Relaxed structures: NbWMo

One point defect at a time was put into NbWMo: W vacancy; Nb-on-W antisite. The perfect cell has 27 atoms. Its lattice was held, and the atoms relaxed.

A neutral W vacancy in NbWMo (P3m1), 27-atom cell, relaxed in PBEsol (VASP):
{"group": "R3m", "cell": {"a": 13.463, "c": 8.289}, "sites": [["Mo", "9b", 0.2201, 0.4402, 0.7796], ["Mo", "9b", 0.2208, 0.4416, 0.4411], ["Mo", "9b", 0.2211, 0.4422, 0.1075], ["Nb", "9b", 0.1048, 0.2096, 0.8915], ["Nb", "9b", 0.1101, 0.2203, 0.554], ["Nb", "9b", 0.1106, 0.2212, 0.2215], ["W", "3a", 0, 0, 0.3307], ["W", "3a", 0, 0, 0.6631], ["W", "18c", 0.0021, 0.3344, 0.6697]]}

A neutral Nb-on-W antisite in NbWMo (P3m1), 27-atom cell, relaxed in PBEsol (VASP):
{"group": "R3m", "cell": {"a": 13.463, "c": 8.289}, "sites": [["Mo", "9b", 0.2215, 0.443, 0.7781], ["Mo", "9b", 0.222, 0.4439, 0.4434], ["Mo", "9b", 0.2222, 0.4444, 0.1108], ["Nb", "3a", 0, 0, 0.0018], ["Nb", "9b", 0.1101, 0.5551, 0.5532], ["Nb", "9b", 0.1108, 0.5554, 0.8876], ["Nb", "9b", 0.1111, 0.5555, 0.2205], ["W", "3a", 0, 0, 0.3379], ["W", "3a", 0, 0, 0.6667], ["W", "18c", 0, 0.3334, 0.6688]]}
